Crystal record: MgPd3Au3 (P63/m)

The starting structure is a calculated one from the Alexandria database (agm005897107).

r2SCAN: meta-GGA DFT (our DFT code), gave the structure
HSE06: hybrid DFT (our DFT code), at the r2SCAN geometry
PBEsol: plane-wave DFT (our DFT code), relaxed for itself
PET-OMat-S: machine-learned potential, relaxed for itself

Computing times, on virtual CPUs of a shared AMD EPYC server
Method | k-points | One run
r2SCAN (our DFT code) | 5×5×7 | 53 s on 1 CPU
r2SCAN (VASP) | 5×5×7 | not given
PBEsol (our DFT code) | 5×5×7 | 33 s on 1 CPU
r2SCAN+D3(BJ)-ATM (our DFT code) | 5×5×7 | 39 s on 1 CPU
HSE06 (our DFT code) | 5×5×7 | 48 s on 12 CPUs
PET-OMat-S | n/a | under 1 s on 1 CPU
One run is the wall time to compute the 14-atom cell from scratch, at fixed geometry with those k-points, plus any analysis of its bands, orbitals and charges, which differs between methods.

HSE06 tends to make a metal's bands too wide and its moments too large, so a GGA is often nearer to measurement. The density of states is a broadened average over interpolated bands, and can be 20% or more from the value at the Fermi level itself.

The crystal is hexagonal (P63/m). Its primitive cell in fractional coordinates:
a, b, c = 7.468, 7.468, 4.715 Å; α, β, γ = 90°, 90°, 120°
Mg 0.3333 0.6667 0.25
Mg 0.6667 0.3333 0.75
Pd 0.4731 0.0928 0.25
Pd 0.5269 0.9072 0.75
Pd 0.3803 0.4731 0.75
Pd 0.6197 0.5269 0.25
Pd 0.9072 0.3803 0.25
Pd 0.0928 0.6197 0.75
Au 0.0471 0.8008 0.25
Au 0.9529 0.1992 0.75
Au 0.2463 0.0471 0.75
Au 0.7537 0.9529 0.25
Au 0.1992 0.2463 0.25
Au 0.8008 0.7537 0.75

Property | r2SCAN | HSE06 | PBEsol | PET-OMat-S
Formation energy (eV/atom) | −0.332 | n/a | −0.315 | −0.333
Volume per atom (Å³) | 16.27 | n/a | 15.88 | 16.69
Bulk modulus (GPa) | n/a | n/a | 160 | 129
Density of states within 0.4 eV of E_F (states/eV per atom) | 0.30 | 0.22 | 0.35 | n/a
Shear modulus (GPa) | n/a | n/a | 48 | 36
Debye temperature from elasticity (K) | n/a | n/a | 247 | 217
Highest phonon at Γ (cm⁻¹) | n/a | n/a | 260 | 236

It has no band gap in r2SCAN. It has none in HSE06 either. The force field EAM disagrees on the highest TO phonon at Γ, giving 327 cm⁻¹.

At 0 K, PBEsol finds no imaginary vibration at the zone centre.